Relaxed structures: KBiHf2O6

In KBiHf2O6, every Hf atom was replaced by Ti, Zr or Nb. Each began in the structure of KBiHf2O6, and the atoms and the lattice relaxed within its symmetry.

KBiTi2O6 (Pmm2), relaxed in PBE (VASP):
{"group": "Pmm2", "cell": {"a": 3.771, "b": 7.691, "c": 4.815}, "sites": [["Bi", "1c", 0.5, 0, 0.2823], ["K", "1d", 0.5, 0.5, 0.3712], ["O", "1a", 0, 0, 0.0162], ["O", "1b", 0, 0.5, 0.9069], ["O", "2g", 0, 0.2259, 0.5037], ["O", "2h", 0.5, 0.2334, 0.9843], ["Ti", "2g", 0, 0.2557, 0.8637]]}

KBiTi2O6 (Pmm2), held on the lattice of KBiHf2O6, relaxed in PBE (VASP):
{"group": "Pmm2", "cell": {"a": 4.119, "b": 8.343, "c": 4.183}, "sites": [["Bi", "1c", 0.5, 0, 0.2596], ["K", "1d", 0.5, 0.5, 0.4086], ["O", "1a", 0, 0, 0.0022], ["O", "1b", 0, 0.5, 0.9362], ["O", "2g", 0, 0.2515, 0.4785], ["O", "2h", 0.5, 0.2278, 0.9662], ["Ti", "2g", 0, 0.2661, 0.892]]}
